Relaxed structures: ZrSiO4

In ZrSiO4, every Si atom was replaced by Ge or Hf. Each began in the structure of ZrSiO4, and the atoms and the lattice relaxed within its symmetry.

ZrGeO4 (P2/c), held on the lattice of ZrSiO4, relaxed in PBE:
{"group": "P2/c", "cell": {"a": 5.317, "b": 5.38, "c": 5.43, "beta": 117.28}, "sites": [["Ge", "2f", 0.5, 0.1235, 0.75], ["O", "4g", 0.2265, 0.3648, 0.682], ["O", "4g", 0.3035, 0.108, 0.3407], ["Zr", "2e", 0, 0.3629, 0.25]]}
